Relaxed structures: Pt5Ni3Si8

One point defect at a time was put into Pt5Ni3Si8: Si vacancy (site 6 of 8); Si vacancy (site 7 of 8); Pt vacancy (site 1 of 5). The perfect cell has 32 atoms. Its lattice was held, and the atoms relaxed.

A neutral Si vacancy (site 6 of 8) in Pt5Ni3Si8 (Pm), 32-atom cell, relaxed in r2SCAN:
31
Lattice="5.4268 3.5047 0.0013 -5.4268 3.5047 -0.0013 0.0027 3.5047 11.6951" pbc="T T T"
Si -1.805 3.464 0.463
Si 3.621 3.546 0.465
Pt 0.008 1.752 1.211
Pt 0.01 5.257 1.22
Pt -2.729 5.257 1.888
Pt 2.742 5.257 1.915
Si 0.971 3.535 2.608
Si 0.971 6.979 2.608
Si -0.961 5.257 3.527
Si -0.983 1.752 3.584
Ni -2.701 3.531 4.109
Ni 2.726 3.478 4.11
Ni -0.001 3.513 4.722
Ni -0.001 7.001 4.722
Si -3.641 5.257 5.327
Si 1.796 5.257 5.281
Si -1.799 3.524 6.236
Si -1.799 6.99 6.236
Pt 0.013 5.257 6.906
Pt -0.018 8.762 6.912
Ni 2.721 5.257 7.51
Ni -2.717 5.257 7.597
Si 1.029 3.496 8.224
Si 1.029 7.018 8.224
Si -1.026 5.257 9.178
Si -1.017 8.762 9.186
Pt -2.674 7.024 9.834
Pt 2.753 6.995 9.835
Pt 0.013 3.521 10.513
Pt 0.013 6.993 10.513
Si 1.738 5.257 11.227

A neutral Si vacancy (site 6 of 8) in Pt5Ni3Si8 (Pm), 32-atom cell, relaxed in PBEsol:
31
Lattice="5.4046 3.5008 0.0003 -5.4046 3.5008 -0.0003 0.0007 3.5008 11.629" pbc="T T T"
Si -1.794 3.458 0.472
Si 3.61 3.543 0.473
Pt -0.001 1.75 1.194
Pt -0.003 5.251 1.194
Pt -2.727 5.251 1.886
Pt 2.719 5.251 1.919
Si 0.964 3.532 2.586
Si 0.964 6.971 2.586
Si -0.959 5.251 3.524
Si -0.98 1.75 3.586
Ni -2.673 3.529 4.077
Ni 2.732 3.473 4.077
Ni 0.014 3.51 4.71
Ni 0.014 6.992 4.71
Si 1.779 5.251 5.225
Si -3.639 5.251 5.274
Si -1.796 3.522 6.217
Si -1.796 6.98 6.217
Pt 0.002 5.251 6.855
Pt -0.041 8.752 6.855
Ni 2.687 5.251 7.479
Ni -2.718 5.251 7.563
Si 1.029 3.486 8.16
Si 1.029 7.016 8.16
Si -0.997 5.251 9.133
Si -1.03 8.752 9.134
Pt -2.659 6.987 9.783
Pt 2.746 7.017 9.783
Pt 0.028 3.498 10.459
Pt 0.028 7.005 10.459
Si 1.731 5.251 11.145

A neutral Si vacancy (site 7 of 8) in Pt5Ni3Si8 (Pm), 32-atom cell, relaxed in r2SCAN:
31
Lattice="5.4268 3.5047 0.0013 -5.4268 3.5047 -0.0013 0.0027 3.5047 11.6951" pbc="T T T"
Si -1.735 3.505 0.512
Si 3.671 3.505 0.456
Pt 0.017 1.726 1.2
Pt 0.017 5.283 1.2
Pt 2.724 5.245 1.89
Pt -2.702 5.27 1.889
Si 0.929 3.505 2.644
Si 0.969 7.009 2.673
Si -1.003 1.736 3.605
Si -1.003 5.273 3.605
Ni -2.684 3.505 4.139
Ni 2.696 3.505 4.111
Ni -0.05 3.505 4.696
Ni 0.016 7.009 4.743
Si -3.622 5.254 5.382
Si 1.805 5.26 5.383
Si -1.768 7.009 6.261
Si -1.823 3.505 6.354
Pt -0.053 5.254 6.862
Pt -0.053 8.765 6.862
Ni 2.731 5.192 7.573
Ni -2.696 5.323 7.571
Si 1.046 3.505 8.117
Si -0.934 5.295 9.087
Si -0.934 8.724 9.087
Pt -2.717 7.009 9.844
Pt 2.734 7.009 9.855
Pt 0.017 3.505 10.511
Pt -0.033 7.009 10.54
Si 1.709 5.292 11.174
Si 1.709 8.727 11.174

A neutral Si vacancy (site 7 of 8) in Pt5Ni3Si8 (Pm), 32-atom cell, relaxed in PBEsol:
31
Lattice="5.4046 3.5008 0.0003 -5.4046 3.5008 -0.0003 0.0007 3.5008 11.629" pbc="T T T"
Si -1.733 3.501 0.521
Si 3.65 3.501 0.455
Pt 0.004 1.722 1.189
Pt 0.004 5.279 1.189
Pt 2.701 5.236 1.892
Pt -2.704 5.266 1.891
Si 0.92 3.501 2.623
Si 0.968 7.002 2.652
Si -0.999 1.733 3.607
Si -0.999 5.269 3.607
Ni -2.651 3.501 4.104
Ni 2.699 3.501 4.076
Ni -0.025 3.501 4.691
Ni 0.036 7.002 4.729
Si -3.614 5.247 5.326
Si 1.79 5.255 5.327
Si -1.772 7.002 6.239
Si -1.803 3.501 6.332
Pt -0.056 5.269 6.819
Pt -0.056 8.735 6.819
Ni 2.7 5.196 7.533
Ni -2.705 5.306 7.533
Si 1.039 3.501 8.052
Si -0.934 5.29 9.041
Si -0.934 8.714 9.041
Pt -2.7 7.002 9.779
Pt 2.726 7.002 9.767
Pt 0.022 3.501 10.457
Pt -0.025 7.002 10.49
Si 1.704 5.288 11.103
Si 1.704 8.715 11.103

A neutral Pt vacancy (site 1 of 5) in Pt5Ni3Si8 (Pm), 32-atom cell, relaxed in r2SCAN:
31
Lattice="5.4268 3.5047 0.0013 -5.4268 3.5047 -0.0013 0.0027 3.5047 11.6951" pbc="T T T"
Si 3.654 3.374 0.57
Si -1.773 3.636 0.568
Pt 0.08 1.752 1.24
Pt -0.039 5.257 1.232
Pt 2.733 5.257 1.833
Si 0.981 3.505 2.62
Si 0.981 7.009 2.62
Si -1.09 5.257 3.495
Si -0.983 1.752 3.56
Ni -2.685 3.479 4.082
Ni 2.742 3.53 4.084
Ni -0.006 3.517 4.72
Ni -0.006 6.998 4.72
Si -3.638 5.257 5.214
Si 1.774 5.257 5.312
Si -1.815 3.479 6.219
Si -1.815 7.035 6.219
Pt -0.045 5.257 6.904
Pt 0.027 8.762 6.889
Ni -2.71 5.257 7.502
Ni 2.71 5.257 7.57
Si 1.032 3.523 8.162
Si 1.032 6.991 8.162
Si -0.978 8.762 9.138
Si -1.066 5.257 9.167
Pt 2.709 6.965 9.79
Pt -2.718 7.054 9.789
Pt -0.015 3.526 10.543
Pt -0.015 6.988 10.543
Si 1.747 8.762 11.185
Si 1.949 5.257 11.553

A neutral Pt vacancy (site 1 of 5) in Pt5Ni3Si8 (Pm), 32-atom cell, relaxed in PBEsol:
31
Lattice="5.4046 3.5008 0.0003 -5.4046 3.5008 -0.0003 0.0007 3.5008 11.629" pbc="T T T"
Si 3.634 3.363 0.589
Si -1.77 3.639 0.588
Pt 0.056 1.75 1.226
Pt -0.039 5.251 1.218
Pt 2.713 5.251 1.837
Si 0.985 3.493 2.596
Si 0.985 7.01 2.596
Si -1.096 5.251 3.479
Si -0.977 1.75 3.562
Ni -2.659 3.475 4.049
Ni 2.746 3.527 4.049
Ni 0.007 3.518 4.704
Ni 0.007 6.984 4.704
Si -3.632 5.251 5.168
Si 1.753 5.251 5.256
Si -1.811 3.476 6.197
Si -1.811 7.026 6.197
Pt -0.062 5.251 6.85
Pt 0.01 8.752 6.835
Ni -2.717 5.251 7.474
Ni 2.685 5.251 7.533
Si 1.031 3.519 8.102
Si 1.031 6.983 8.102
Si -1.056 5.251 9.118
Si -0.965 8.752 9.095
Pt 2.708 6.953 9.734
Pt -2.696 7.051 9.733
Pt -0.003 3.528 10.497
Pt -0.003 6.974 10.497
Si 1.747 8.752 11.117
Si 1.914 5.251 11.458
